Computed properties of Hg6S2TeSe3 (P1)

This crystal was derived from Hg3SSe2 (Cc) by replacing 25% of the Se by Te in an ordered pattern.

The geometry is from r2SCAN (500 eV cutoff). Values from PBEsol and the machine-learned potential PET-MAD-S 1.6 follow a separate relaxation.

Computing times, on virtual CPUs of a shared AMD EPYC server
Method | k-points | One run
r2SCAN | 4×4×4 | 2.9 min on 2 CPUs
PBEsol | 4×4×4 | 2.3 min on 1 CPU
r2SCAN+D3(BJ)-ATM | 4×4×4 | 58 s on 2 CPUs
HSE06 | 2×2×2 | 1.7 min on 1 CPU
PET-MAD-S 1.6 | n/a | under 1 s on 1 CPU
One run is the wall time to compute the 12-atom cell from scratch, at fixed geometry with those k-points, plus any analysis of its bands, orbitals and charges, which differs between methods. Semilocal runs correct the energies, forces and stresses of HSE06 for a coarse k-mesh, and a single run's time leaves them out.

The formation energy's elemental references include the S8 molecule.

data_Hg6S2TeSe3
_symmetry_space_group_name_H-M 'P1'
_symmetry_Int_Tables_number 1
_cell_length_a 7.534
_cell_length_b 7.536
_cell_length_c 7.551
_cell_angle_alpha 60.08
_cell_angle_beta 80.52
_cell_angle_gamma 70.72
loop_
_atom_site_label
_atom_site_fract_x
_atom_site_fract_y
_atom_site_fract_z
S1 0.1348 0.0391 0.1591
S2 0.6301 0.2031 0.8375
Te1 0.1325 0.7026 0.8305
Se1 0.6347 0.5328 0.1742
Se2 0.6335 0.8737 0.4902
Se3 0.1343 0.3638 0.5082
Hg1 0.9903 0.0892 0.8443
Hg2 0.4993 0.9214 0.1547
Hg3 0.5124 0.239 0.5144
Hg4 0.0096 0.7568 0.469
Hg5 0.0123 0.3875 0.1841
Hg6 0.5272 0.5692 0.8337

Formation energy (eV/atom): r2SCAN gives −0.228, PBEsol gives −0.188, PET-MAD-S 1.6 gives −0.232
Volume per atom (Å³): r2SCAN gives 29.23, PBEsol gives 28.47, PET-MAD-S 1.6 gives 29.38
Bulk modulus (GPa): PBEsol gives 52, PET-MAD-S 1.6 gives 47
Shear modulus (GPa): PBEsol gives 14, PET-MAD-S 1.6 gives 13

It has no band gap in r2SCAN.

At 0 K, r2SCAN finds no imaginary vibration at the zone centre. Its r2SCAN energy of mixing from Hg3SSe2 and Hg3STe2 in the Cc structure is +3 meV/atom.